Relaxed structures: PtAl

The amount of Mn in PtAl was varied, by putting it in place of one Pt atom in cells of 64, 32 and 16 atoms. In each cell the atoms and the lattice relaxed.

Mn substituting for Pt in PtAl (P213), 3.12% Mn, spin-polarized, relaxed in PBEsol:
{"group": "R3", "cell": {"a": 13.762, "c": 16.892}, "sites": [["Al", "3a", 0, 0, 0.2049], ["Al", "3a", 0, 0, 0.7022], ["Al", "9b", 0.0012, 0.4993, 0.7028], ["Al", "9b", 0.0189, 0.6344, 0.4321], ["Al", "9b", 0.0208, 0.1357, 0.93], ["Al", "9b", 0.021, 0.6365, 0.932], ["Al", "9b", 0.0212, 0.1352, 0.4324], ["Al", "9b", 0.0308, 0.2182, 0.7653], ["Al", "9b", 0.032, 0.2188, 0.2656], ["Al", "9b", 0.1654, 0.832, 0.5365], ["Al", "9b", 0.1834, 0.4639, 0.768], ["Al", "9b", 0.1878, 0.4689, 0.2659], ["Mn", "3a", 0, 0, 0.0532], ["Pt", "3a", 0, 0, 0.5477], ["Pt", "9b", 0.0002, 0.5012, 0.0478], ["Pt", "9b", 0.0007, 0.5012, 0.5483], ["Pt", "9b", 0.0505, 0.3514, 0.6504], ["Pt", "9b", 0.0515, 0.8569, 0.1479], ["Pt", "9b", 0.0518, 0.355, 0.1512], ["Pt", "9b", 0.0518, 0.8514, 0.6506], ["Pt", "9b", 0.1354, 0.1159, 0.8161], ["Pt", "9b", 0.1358, 0.1157, 0.3176], ["Pt", "9b", 0.1468, 0.7002, 0.1506], ["Pt", "9b", 0.1552, 0.6994, 0.6528]]}

Mn substituting for Pt in PtAl (P213), 3.12% Mn, spin-polarized, relaxed in r2SCAN:
{"group": "R3", "cell": {"a": 13.799, "c": 16.947}, "sites": [["Al", "3a", 0, 0, 0.2072], ["Al", "3a", 0, 0, 0.7022], ["Al", "9b", 0.0003, 0.5017, 0.2033], ["Al", "9b", 0.0018, 0.4995, 0.7031], ["Al", "9b", 0.0182, 0.6342, 0.4319], ["Al", "9b", 0.0207, 0.6363, 0.9321], ["Al", "9b", 0.0211, 0.1391, 0.9275], ["Al", "9b", 0.0212, 0.1351, 0.4326], ["Al", "9b", 0.0306, 0.2181, 0.7649], ["Al", "9b", 0.0319, 0.2185, 0.2658], ["Al", "9b", 0.1819, 0.4614, 0.7687], ["Al", "9b", 0.1881, 0.469, 0.2659], ["Mn", "3a", 0, 0, 0.0523], ["Pt", "3a", 0, 0, 0.5475], ["Pt", "9b", 0.0001, 0.5017, 0.5481], ["Pt", "9b", 0.0004, 0.5015, 0.0474], ["Pt", "9b", 0.0502, 0.3515, 0.6507], ["Pt", "9b", 0.0519, 0.859, 0.1479], ["Pt", "9b", 0.0522, 0.356, 0.1517], ["Pt", "9b", 0.0523, 0.8517, 0.6509], ["Pt", "9b", 0.1363, 0.1158, 0.8159], ["Pt", "9b", 0.1365, 0.1159, 0.3182], ["Pt", "9b", 0.146, 0.7001, 0.1509], ["Pt", "9b", 0.1572, 0.6991, 0.6526]]}

Mn substituting for Pt in PtAl (P213), 3.12% Mn, spin-polarized, relaxed in HSE06:
{"group": "R3", "cell": {"a": 13.79, "c": 16.923}, "sites": [["Al", "3a", 0, 0, 0.2075], ["Al", "3a", 0, 0, 0.7026], ["Al", "9b", 0.0008, 0.5019, 0.2035], ["Al", "9b", 0.0017, 0.4994, 0.7034], ["Al", "9b", 0.0183, 0.6346, 0.4318], ["Al", "9b", 0.0208, 0.6358, 0.932], ["Al", "9b", 0.0213, 0.1352, 0.4327], ["Al", "9b", 0.0214, 0.141, 0.9264], ["Al", "9b", 0.0305, 0.218, 0.7647], ["Al", "9b", 0.0315, 0.2184, 0.2659], ["Al", "9b", 0.1816, 0.4606, 0.7691], ["Al", "9b", 0.1883, 0.4691, 0.2659], ["Mn", "3a", 0, 0, 0.0515], ["Pt", "3a", 0, 0, 0.5488], ["Pt", "9b", 0.0005, 0.5014, 0.0485], ["Pt", "9b", 0.0493, 0.35, 0.6505], ["Pt", "9b", 0.0512, 0.8578, 0.1476], ["Pt", "9b", 0.0514, 0.8501, 0.6507], ["Pt", "9b", 0.0514, 0.3548, 0.1515], ["Pt", "9b", 0.1357, 0.1167, 0.318], ["Pt", "9b", 0.136, 0.1167, 0.8157], ["Pt", "9b", 0.1475, 0.7008, 0.1507], ["Pt", "9b", 0.1591, 0.6999, 0.6521], ["Pt", "9b", 0.1647, 0.831, 0.8825]]}

Mn substituting for Pt in PtAl (P213), 3.12% Mn, spin-polarized, relaxed in HSEsol:
{"group": "R3", "cell": {"a": 13.71, "c": 16.824}, "sites": [["Al", "3a", 0, 0, 0.2072], ["Al", "3a", 0, 0, 0.7026], ["Al", "9b", 0.0007, 0.5019, 0.2034], ["Al", "9b", 0.0016, 0.4994, 0.7033], ["Al", "9b", 0.0183, 0.6346, 0.4318], ["Al", "9b", 0.0208, 0.6358, 0.9321], ["Al", "9b", 0.0213, 0.1352, 0.4327], ["Al", "9b", 0.0213, 0.1406, 0.9267], ["Al", "9b", 0.0305, 0.218, 0.7648], ["Al", "9b", 0.0316, 0.2184, 0.2659], ["Al", "9b", 0.1817, 0.461, 0.769], ["Al", "9b", 0.1882, 0.4691, 0.2659], ["Mn", "3a", 0, 0, 0.0516], ["Pt", "3a", 0, 0, 0.5488], ["Pt", "9b", 0.0004, 0.5014, 0.0486], ["Pt", "9b", 0.0494, 0.3499, 0.6505], ["Pt", "9b", 0.051, 0.8574, 0.1476], ["Pt", "9b", 0.0513, 0.8501, 0.6506], ["Pt", "9b", 0.0513, 0.3546, 0.1515], ["Pt", "9b", 0.1356, 0.1167, 0.3179], ["Pt", "9b", 0.1358, 0.1168, 0.8157], ["Pt", "9b", 0.1477, 0.7009, 0.1506], ["Pt", "9b", 0.1587, 0.6999, 0.6521], ["Pt", "9b", 0.1648, 0.8311, 0.8826]]}

Mn substituting for Pt in PtAl (P213), 6.25% Mn, spin-polarized, relaxed in PBEsol:
{"group": "R3", "cell": {"a": 13.742, "c": 8.47}, "sites": [["Al", "3a", 0, 0, 0.5927], ["Al", "9b", 0.0009, 0.5005, 0.5942], ["Al", "9b", 0.0195, 0.3837, 0.1362], ["Al", "9b", 0.0214, 0.8866, 0.1397], ["Al", "9b", 0.0314, 0.813, 0.4695], ["Al", "9b", 0.1844, 0.7202, 0.4633], ["Mn", "3a", 0, 0, 0.8945], ["Pt", "9b", 0.0012, 0.4987, 0.9034], ["Pt", "9b", 0.0512, 0.6976, 0.698], ["Pt", "9b", 0.0523, 0.1966, 0.7047], ["Pt", "9b", 0.1364, 0.0202, 0.3677], ["Pt", "9b", 0.1543, 0.4532, 0.6944]]}

Mn substituting for Pt in PtAl (P213), 6.25% Mn, spin-polarized, relaxed in r2SCAN:
{"group": "R3", "cell": {"a": 13.779, "c": 8.518}, "sites": [["Al", "3a", 0, 0, 0.5884], ["Al", "9b", 0.0019, 0.501, 0.5935], ["Al", "9b", 0.0184, 0.3829, 0.1365], ["Al", "9b", 0.0215, 0.8845, 0.1441], ["Al", "9b", 0.0312, 0.8131, 0.4698], ["Al", "9b", 0.183, 0.7214, 0.4615], ["Mn", "3a", 0, 0, 0.8951], ["Pt", "9b", 0.001, 0.4977, 0.9038], ["Pt", "9b", 0.0512, 0.6968, 0.6969], ["Pt", "9b", 0.0529, 0.1953, 0.7046], ["Pt", "9b", 0.1377, 0.0212, 0.3674], ["Pt", "9b", 0.1558, 0.4547, 0.694]]}

Mn substituting for Pt in PtAl (P213), 6.25% Mn, spin-polarized, relaxed in HSE06:
{"group": "R3", "cell": {"a": 13.779, "c": 8.513}, "sites": [["Al", "3a", 0, 0, 0.5864], ["Al", "9b", 0.0025, 0.5013, 0.5928], ["Al", "9b", 0.018, 0.3828, 0.1367], ["Al", "9b", 0.0219, 0.8816, 0.1467], ["Al", "9b", 0.0309, 0.8132, 0.4702], ["Al", "9b", 0.1828, 0.7221, 0.4607], ["Mn", "3a", 0, 0, 0.8968], ["Pt", "9b", 0.0003, 0.4966, 0.9019], ["Pt", "9b", 0.05, 0.6971, 0.6967], ["Pt", "9b", 0.0527, 0.1956, 0.7046], ["Pt", "9b", 0.1375, 0.0201, 0.367], ["Pt", "9b", 0.1583, 0.4565, 0.6949]]}

Mn substituting for Pt in PtAl (P213), 6.25% Mn, spin-polarized, relaxed in HSEsol:
{"group": "R3", "cell": {"a": 13.698, "c": 8.461}, "sites": [["Al", "3a", 0, 0, 0.5869], ["Al", "9b", 0.0023, 0.5012, 0.593], ["Al", "9b", 0.0181, 0.3829, 0.1367], ["Al", "9b", 0.0219, 0.8819, 0.1462], ["Al", "9b", 0.031, 0.8132, 0.4701], ["Al", "9b", 0.183, 0.7219, 0.4609], ["Mn", "3a", 0, 0, 0.8965], ["Pt", "9b", 0.0003, 0.4968, 0.9018], ["Pt", "9b", 0.05, 0.6973, 0.6969], ["Pt", "9b", 0.0524, 0.1958, 0.7046], ["Pt", "9b", 0.1373, 0.0198, 0.3671], ["Pt", "9b", 0.158, 0.4563, 0.695]]}

Mn substituting for Pt in PtAl (P213), 12.5% Mn, spin-polarized, relaxed in PBEsol:
{"group": "R3", "cell": {"a": 6.865, "c": 16.985}, "sites": [["Al", "3a", 0, 0, 0.2952], ["Al", "3a", 0, 0, 0.7982], ["Al", "9b", 0.0333, 0.7724, 0.0655], ["Al", "9b", 0.0436, 0.7731, 0.5703], ["Mn", "3a", 0, 0, 0.4475], ["Pt", "3a", 0, 0, 0.9501], ["Pt", "9b", 0.0891, 0.4041, 0.8474], ["Pt", "9b", 0.107, 0.3882, 0.3531]]}

Mn substituting for Pt in PtAl (P213), 12.5% Mn, spin-polarized, relaxed in r2SCAN:
{"group": "R3", "cell": {"a": 6.896, "c": 17.115}, "sites": [["Al", "3a", 0, 0, 0.2924], ["Al", "3a", 0, 0, 0.7978], ["Al", "9b", 0.0283, 0.7741, 0.0651], ["Al", "9b", 0.0442, 0.768, 0.5722], ["Mn", "3a", 0, 0, 0.4476], ["Pt", "3a", 0, 0, 0.95], ["Pt", "9b", 0.0837, 0.4037, 0.8468], ["Pt", "9b", 0.1102, 0.3837, 0.3532]]}

Mn substituting for Pt in PtAl (P213), 12.5% Mn, spin-polarized, relaxed in HSE06:
{"group": "R3", "cell": {"a": 6.907, "c": 17.105}, "sites": [["Al", "3a", 0, 0, 0.2919], ["Al", "3a", 0, 0, 0.7971], ["Al", "9b", 0.0269, 0.774, 0.065], ["Al", "9b", 0.0449, 0.7648, 0.5729], ["Mn", "3a", 0, 0, 0.4477], ["Pt", "3a", 0, 0, 0.9493], ["Pt", "9b", 0.0811, 0.4054, 0.847], ["Pt", "9b", 0.1097, 0.3842, 0.3531]]}

Mn substituting for Pt in PtAl (P213), 12.5% Mn, spin-polarized, relaxed in HSEsol:
{"group": "R3", "cell": {"a": 6.862, "c": 16.999}, "sites": [["Al", "3a", 0, 0, 0.2922], ["Al", "3a", 0, 0, 0.7972], ["Al", "9b", 0.0277, 0.7738, 0.0651], ["Al", "9b", 0.0446, 0.7653, 0.5727], ["Mn", "3a", 0, 0, 0.4477], ["Pt", "3a", 0, 0, 0.9493], ["Pt", "9b", 0.0822, 0.4051, 0.8471], ["Pt", "9b", 0.1089, 0.3848, 0.353]]}
